Relaxed structures: KNOF2

Films of KNOF2 with (100) faces were cut to different thicknesses. Each has the bulk's composition, and bare surfaces. The in-plane lattice was held at the bulk's, and all atoms relaxed.

KNOF2 (Pnma), relaxed in r2SCAN (VASP):
{"group": "Pnma", "cell": {"a": 6.901, "b": 6.244, "c": 7.194}, "sites": [["F", "8d", 0.1685, 0.0204, 0.1885], ["K", "4c", 0.1173, 0.25, 0.8812], ["N", "4c", 0.0163, 0.25, 0.2917], ["O", "4c", 0.0445, 0.25, 0.4463]]}

KNOF2 (Pnma), relaxed in PBEsol (GPAW):
{"group": "Pnma", "cell": {"a": 6.877, "b": 6.16, "c": 7.23}, "sites": [["F", "8d", 0.1676, 0.0188, 0.1861], ["K", "4c", 0.1194, 0.25, 0.8822], ["N", "4c", 0.0204, 0.25, 0.2919], ["O", "4c", 0.052, 0.25, 0.444]]}

The (100) surface of KNOF2 (Pnma), 3.4 Å film, relaxed in r2SCAN (VASP):
10
Lattice="6.2439 0 0 0 7.1903 0 0 0 15.3044" pbc="T T F"
O 4.683 7.123 6.542
K 4.683 3.106 6.69
F 3.32 5.202 7.207
F 6.046 5.202 7.207
N 4.683 6.466 7.467
N 1.561 0.724 7.837
F 0.198 1.988 8.097
F 2.924 1.988 8.097
K 1.561 4.084 8.614
O 1.561 0.068 8.762

The (100) surface of KNOF2 (Pnma), 3.4 Å film, relaxed in PBEsol (GPAW):
10
Lattice="6.1605 0 0 0 7.2297 0 0 0 15.3044" pbc="T T F"
O 4.62 7.072 6.447
K 4.62 3.043 6.713
F 3.269 5.153 7.069
F 5.972 5.153 7.069
N 4.62 6.39 7.346
N 1.54 0.839 7.958
F 0.188 2.076 8.235
F 2.892 2.076 8.235
K 1.54 4.187 8.591
O 1.54 0.158 8.858

The (100) surface of KNOF2 (Pnma), 6.9 Å film, relaxed in r2SCAN (VASP):
20
Lattice="6.2439 0 0 0 7.1903 0 0 0 18.7429" pbc="T T F"
O 4.683 7.005 6.137
K 4.683 3.122 6.683
F 3.322 5.228 7.08
F 6.044 5.228 7.08
N 4.683 6.476 7.149
N 1.561 0.762 7.807
F 0.128 1.958 8.188
F 2.994 1.958 8.188
O 1.561 0.016 8.655
K 1.561 4.198 8.764
K 4.683 0.603 9.979
O 4.683 3.611 10.088
F 3.249 5.553 10.555
F 6.116 5.553 10.555
N 4.683 4.357 10.936
N 1.561 2.881 11.594
F 0.2 1.633 11.662
F 2.922 1.633 11.662
K 1.561 6.718 12.059
O 1.561 3.41 12.605

The (100) surface of KNOF2 (Pnma), 6.9 Å film, relaxed in PBEsol (GPAW):
20
Lattice="6.1605 0 0 0 7.2297 0 0 0 18.7429" pbc="T T F"
O 4.62 6.964 6.053
K 4.62 3.072 6.653
F 3.262 5.158 6.9
F 5.979 5.158 6.9
N 4.62 6.383 7.028
N 1.54 0.985 7.613
O 1.54 0.047 8.229
F 0.118 2.042 8.266
F 2.962 2.042 8.266
K 1.54 4.298 8.712
K 4.62 0.683 10.031
O 4.62 3.662 10.514
F 3.199 5.657 10.477
F 6.042 5.657 10.477
N 4.62 4.599 11.13
N 1.54 2.768 11.715
F 0.182 1.543 11.843
F 2.898 1.543 11.843
K 1.54 6.687 12.09
O 1.54 3.35 12.69

The (100) surface of KNOF2 (Pnma), 10.3 Å film, relaxed in r2SCAN (VASP):
30
Lattice="6.2439 0 0 0 7.1903 0 0 0 22.1815" pbc="T T F"
O 4.683 0.34 6.019
K 4.683 3.543 6.78
F 3.322 5.678 6.792
F 6.044 5.678 6.792
N 4.683 6.905 6.976
N 1.561 1.359 7.716
O 1.561 0.433 8.361
F 0.127 2.438 8.367
F 2.995 2.438 8.367
K 1.561 4.738 8.521
K 4.683 0.805 9.957
F 3.252 5.783 10.257
F 6.114 5.783 10.257
O 4.683 3.871 10.858
N 1.561 2.233 10.998
N 4.683 4.957 11.184
O 1.561 3.32 11.324
F 0.13 1.408 11.925
F 2.992 1.408 11.925
K 1.561 6.385 12.224
K 4.683 2.453 13.661
F 3.249 4.753 13.815
F 6.117 4.753 13.815
O 4.683 6.757 13.82
N 4.683 5.831 14.466
N 1.561 0.285 15.206
F 0.2 1.512 15.389
F 2.922 1.512 15.389
K 1.561 3.647 15.401
O 1.561 6.851 16.163

The (100) surface of KNOF2 (Pnma), 10.3 Å film, relaxed in PBEsol (GPAW):
30
Lattice="6.1605 0 0 0 7.2297 0 0 0 22.1815" pbc="T T F"
O 4.62 0.071 5.831
F 3.264 5.475 6.639
F 5.976 5.475 6.639
K 4.62 3.377 6.668
N 4.62 6.696 6.793
N 1.54 1.413 7.58
O 1.54 0.417 8.096
F 0.126 2.402 8.338
F 2.954 2.402 8.338
K 1.54 4.726 8.469
K 4.62 0.803 9.964
F 3.191 5.835 10.217
F 6.05 5.835 10.217
O 4.62 3.934 10.804
N 1.54 2.217 11.058
N 4.62 5.013 11.124
O 1.54 3.296 11.378
F 0.111 1.394 11.965
F 2.969 1.394 11.965
K 1.54 6.427 12.217
K 4.62 2.504 13.712
F 3.206 4.828 13.844
F 6.034 4.828 13.844
O 4.62 6.813 14.085
N 4.62 5.816 14.601
N 1.54 0.533 15.389
F 0.184 1.755 15.542
F 2.896 1.755 15.542
K 1.54 3.853 15.513
O 1.54 7.159 16.351

The (100) surface of KNOF2 (Pnma), 13.8 Å film, relaxed in r2SCAN (VASP):
40
Lattice="6.2439 0 0 0 7.1903 0 0 0 25.6201" pbc="T T F"
O 4.683 0.051 6.071
F 3.322 5.318 6.64
F 6.044 5.318 6.64
K 4.683 3.192 6.707
N 4.683 6.518 6.957
N 1.561 1.154 7.614
O 1.561 0.164 8.156
F 0.127 2.168 8.373
F 2.995 2.168 8.373
K 1.561 4.471 8.393
K 4.683 0.663 9.994
F 3.251 5.63 10.051
F 6.115 5.63 10.051
O 4.683 3.786 10.833
N 1.561 1.966 11.029
N 4.683 4.898 11.054
O 1.561 3.073 11.27
F 0.129 1.203 12.02
F 2.993 1.203 12.02
K 1.561 6.138 12.01
K 4.683 2.543 13.61
F 3.251 4.798 13.6
F 6.115 4.798 13.6
O 4.683 6.668 14.35
N 1.561 1.303 14.566
N 4.683 5.561 14.591
O 1.561 0.19 14.788
F 0.129 2.035 15.569
F 2.993 2.035 15.569
K 1.561 4.258 15.626
K 4.683 0.876 17.227
F 3.249 5.763 17.247
F 6.117 5.763 17.247
O 4.683 3.76 17.464
N 4.683 4.749 18.007
N 1.561 2.922 18.663
K 1.561 6.787 18.913
F 0.2 1.723 18.98
F 2.922 1.723 18.98
O 1.561 3.646 19.549

The (100) surface of KNOF2 (Pnma), 13.8 Å film, relaxed in PBEsol (GPAW):
40
Lattice="6.1605 0 0 0 7.2297 0 0 0 25.6201" pbc="T T F"
O 4.62 7.063 5.709
F 3.262 5.212 6.457
F 5.979 5.212 6.457
K 4.62 3.122 6.555
N 4.62 6.428 6.65
N 1.54 1.252 7.472
O 1.54 0.231 7.937
F 0.126 2.208 8.276
F 2.954 2.208 8.276
K 1.54 4.539 8.304
K 4.62 0.701 9.94
F 3.194 5.721 10.006
F 6.047 5.721 10.006
O 4.62 3.853 10.699
N 1.54 2.029 11.042
N 4.62 4.949 10.958
O 1.54 3.124 11.301
F 0.114 1.248 11.993
F 2.967 1.248 11.993
K 1.54 6.229 12
K 4.62 2.614 13.62
F 3.194 4.863 13.627
F 6.047 4.863 13.627
O 4.62 6.739 14.319
N 4.62 5.643 14.578
N 1.54 1.334 14.662
O 1.54 0.238 14.921
F 0.114 2.106 15.615
F 2.967 2.106 15.615
K 1.54 4.316 15.68
K 4.62 0.924 17.316
F 3.206 5.822 17.344
F 6.034 5.822 17.344
O 4.62 3.845 17.683
N 4.62 4.867 18.148
N 1.54 2.813 18.97
K 1.54 6.737 19.065
F 0.182 1.597 19.163
F 2.898 1.597 19.163
O 1.54 3.448 19.912
